Relaxed structures: GaAlO3

Hydrostatic pressure was applied to GaAlO3. The atoms and the lattice relaxed at each pressure.

GaAlO3 (Cm), at 5 GPa, relaxed in PBE (VASP):
{"group": "Cm", "cell": {"a": 12.069, "b": 2.986, "c": 5.73, "beta": 103.75}, "sites": [["Al", "2a", 0.3413, 0, 0.6861], ["Al", "2a", 0.4067, 0.5, 0.2023], ["Ga", "2a", 0.0886, 0, 0.795], ["Ga", "2a", 0.1578, 0.5, 0.3169], ["O", "2a", 0.1693, 0, 0.1089], ["O", "2a", 0.1774, 0, 0.5691], ["O", "2a", 0.3313, 0.5, 0.4405], ["O", "2a", 0.339, 0.5, 0.891], ["O", "2a", 0.4899, 0, 0.2503], ["O", "2a", 0.4988, 0, 0.7399]]}

GaAlO3 (Cm), at 10 GPa, relaxed in PBE (VASP):
{"group": "Cm", "cell": {"a": 11.921, "b": 2.964, "c": 5.697, "beta": 103.8}, "sites": [["Al", "2a", 0.0948, 0, 0.7988], ["Al", "2a", 0.1592, 0.5, 0.3143], ["Ga", "2a", 0.3423, 0, 0.6834], ["Ga", "2a", 0.4103, 0.5, 0.2034], ["O", "2a", 0.0011, 0.5, 0.2579], ["O", "2a", 0.0103, 0.5, 0.7516], ["O", "2a", 0.1635, 0, 0.1098], ["O", "2a", 0.1679, 0, 0.5571], ["O", "2a", 0.3235, 0.5, 0.4332], ["O", "2a", 0.3272, 0.5, 0.8905]]}

GaAlO3 (Cm), at 20 GPa, relaxed in PBE (VASP) (doubtful: the result may have an error that comes from the set-up or the analysis):
{"group": "Cm", "cell": {"a": 10.603, "b": 2.878, "c": 6.074, "beta": 105.3}, "sites": [["Al", "2a", 0.3477, 0, 0.6685], ["Al", "2a", 0.3672, 0.5, 0.1748], ["Ga", "2a", 0.1261, 0, 0.8245], ["Ga", "2a", 0.1465, 0.5, 0.3275], ["O", "2a", 0.0184, 0.5, 0.7953], ["O", "2a", 0.1604, 0, 0.5381], ["O", "2a", 0.2095, 0, 0.1391], ["O", "2a", 0.3063, 0.5, 0.8601], ["O", "2a", 0.3482, 0.5, 0.468], ["O", "2a", 0.4699, 0, 0.204]]}
